Relaxed structures: TiSi2

Films of TiSi2 with (001) faces were cut to different thicknesses. Each has the bulk's composition, and bare surfaces. The in-plane lattice was held at the bulk's, and all atoms relaxed.

The (001) surface of TiSi2 (Cmcm), 8.9 Å film, relaxed in PBE (VASP):
15
Lattice="7.0068 0 0 -0.8972 3.4305 0 0 0 20.157" pbc="T T F"
Si 0.177 1.879 6.377
Si 3.302 0.864 6.508
Ti 4.805 3.089 6.576
Si 2.85 2.578 8.229
Ti 1.336 0.35 8.262
Si 5.826 1.524 8.288
Si 3.279 0.858 10.079
Si 0.367 1.928 10.079
Ti 4.78 3.083 10.079
Ti 1.336 0.35 11.895
Si 5.826 1.524 11.869
Si 2.85 2.578 11.928
Si 3.302 0.864 13.649
Ti 4.805 3.089 13.581
Si 0.177 1.879 13.78
